Relaxed structures: LiNbO3

Films of LiNbO3 with (11-20) faces were cut to different thicknesses. Each has the bulk's composition, and bare surfaces. The in-plane lattice was held at the bulk's, and all atoms relaxed.

The (11-20) surface of LiNbO3 (R3c), 5.1 Å film, relaxed in r2SCAN+rVV10:
20
Lattice="7.4956 -0.0169 0 -0.4991 5.4553 0 0 0 17.5729" pbc="T T F"
Li 5.15 4.984 6.428
O 3.213 4.687 6.477
O 6.789 0.947 6.587
O 1.604 2.473 6.925
Li 2.237 0.416 7.011
O 5.295 3.117 7.279
Nb 3.398 3.234 7.548
Nb 7.277 2.336 7.588
O -0.099 4.352 8.342
O 3.387 1.253 8.369
O 0.15 1.624 9.231
O 3.138 3.98 9.204
Nb 3.648 0.507 10.025
Nb 7.028 5.064 9.985
O 5.545 0.389 10.294
Li 1.987 3.144 10.562
O 1.354 5.2 10.648
O 6.54 3.675 10.986
O 3.462 1.959 11.096
Li 5.4 2.256 11.145

The (11-20) surface of LiNbO3 (R3c), 7.7 Å film, relaxed in r2SCAN+rVV10:
30
Lattice="7.4956 -0.0169 0 -0.4991 5.4553 0 0 0 20.1402" pbc="T T F"
O 6.7 1.77 6.126
O 1.854 2.37 6.874
O 3.48 4.661 6.938
Li 2.112 0.248 7.341
Li 5.407 0.538 7.26
Nb -0.001 2.688 7.407
Nb 3.447 3.084 7.796
O 5.219 2.556 8.019
O -0.043 4.556 8.018
O 3.059 1.036 8.823
O 0.221 1.665 8.969
O 4.939 5.418 9.379
O 2.745 3.633 9.468
Li 5.638 2.093 9.899
Nb 6.978 5.395 9.96
Li 1.89 2.102 10.241
Nb 3.23 5.404 10.181
O 6.492 3.624 10.672
O 1.191 5.426 10.761
O 3.969 1.656 11.171
O 6.806 1.028 11.318
O 1.471 2.565 12.121
O 3.705 4.548 12.122
Nb 7.195 3.076 12.344
Nb 3.747 2.68 12.733
Li 5.86 0.24 12.799
Li 1.659 0.547 12.88
O -0.267 4.669 13.202
O 5.602 2.361 13.266
O 2.953 1.779 14.014

The (11-20) surface of LiNbO3 (R3c), 10.3 Å film, relaxed in r2SCAN+rVV10:
40
Lattice="7.4956 -0.0169 0 -0.4991 5.4553 0 0 0 22.7074" pbc="T T F"
O 6.77 1.035 6.564
O 3.268 4.69 6.657
O 1.539 2.592 6.824
Li 2.069 0.177 7.207
Li 5.137 5.176 7.238
Nb 7.211 2.468 7.487
O 5.268 3.1 7.575
Nb 3.286 3.159 7.594
O 0.041 4.558 8.294
O 3.143 1.194 8.465
O 0.099 1.838 9.185
O 2.794 3.857 9.231
O 5.576 0.169 9.402
Nb -0.436 5.289 9.924
Nb 3.773 0.288 9.999
Li 1.787 2.406 10.197
Li 5.84 2.214 10.308
O 1.779 0.232 10.659
O 3.973 1.88 11.002
O 6.59 3.84 11.018
O 6.84 1.112 11.689
O 3.723 4.607 11.705
O 1.529 2.959 12.048
Li 5.591 4.941 12.399
Li 1.537 5.133 12.51
Nb 3.524 3.016 12.708
Nb -0.186 2.561 12.783
O 5.327 2.896 13.305
O 3.044 1.13 13.477
O -0.151 4.566 13.522
O 2.894 3.921 14.243
O 0.29 1.831 14.413
Nb 3.535 0.432 15.114
O 5.517 0.372 15.132
Nb 6.961 5.196 15.22
Li 5.386 2.448 15.47
Li 1.819 2.905 15.5
O 1.289 5.319 15.883
O 3.518 1.963 16.051
O 6.521 3.763 16.143
